Tetragonal Ta2WCu from first principles

This crystal was built from Ta2WRu (P4/mmm; itself made from NbRu by substitution) by replacing Ru by Cu.

Method
The DFT code relaxed the cell in PBEsol, with the DFT code's soft PAW datasets, plane waves to 420 eV, Gaussian smearing of 0.1 eV. A copy was also relaxed with the machine-learned potential MACE-MPA-0.

Computing times, on virtual CPUs of a shared Intel Xeon (Granite Rapids) server
Method | k-points | One run
PBEsol | 13×13×6 | 36 s on 1 CPU
r2SCAN | 13×13×6 | 70 s on 1 CPU
MACE-MPA-0 | n/a | under 1 s on 1 CPU
One run is the wall time to compute the 4-atom cell from scratch, at fixed geometry with those k-points, plus any analysis of its bands, orbitals and charges, which differs between methods.

The plasma energy is the unscreened one, from the bands' slopes on the Fermi surface, which was sampled on a fine grid of its own, and not on the k-mesh. It is not the plasmon's energy, which is shifted by transitions between bands. Among metals that have been measured, Drude fits to optical data mostly come within 10% of such values for simple and noble metals. They are up to about 40% lower for transition metals and their compounds, and lower still for strongly correlated ones. The mean over directions is a root mean square. Spin-orbit coupling can matter with Ta and W: in tests on metals with 5d elements, it lowered the plasma energy by 5% typically and 17% at most. The resistivity is only the part that phonons cause in a perfect, ordered crystal, by the Boltzmann equation with harmonic phonons and no thermal expansion. In tests, half of 39 compounds measured 1.2 to 2 times PBEsol's, in part from their defects. A third measured more, carbides often several times as much, and a few somewhat less. Spin-orbit coupling is left out, and can matter with Ta or W: in tests with Ta, W, Re, Ir and Pt, leaving it out put the resistivity 4 to 36% low. The mean over directions is the inverse of the mean conductivity, and is near a polycrystal's value.

Properties
Property | Method and value
Formation energy (eV/atom) | PBEsol gives 0.036, MACE-MPA-0 gives 0.021
Volume per atom (Å³) | PBEsol gives 15.65, MACE-MPA-0 gives 16.19
Resistivity from phonons at 300 K (mean over directions), in μΩ cm | PBEsol gives 27.9
Drude plasma energy (mean over directions), in eV | PBEsol gives 5.03

It has no band gap in PBEsol.

Stability
At 0 K, PBEsol finds no imaginary vibration in a supercell of 72 atoms. In PBEsol it is unstable against its elements.

Structure
Tetragonal, P4/mmm (No. 123), with a = 3.237 Å, c = 5.975 Å
Cu 1d (1/2, 1/2, 1/2)
Ta 2g (0, 0, 0.254)
W 1c (1/2, 1/2, 0)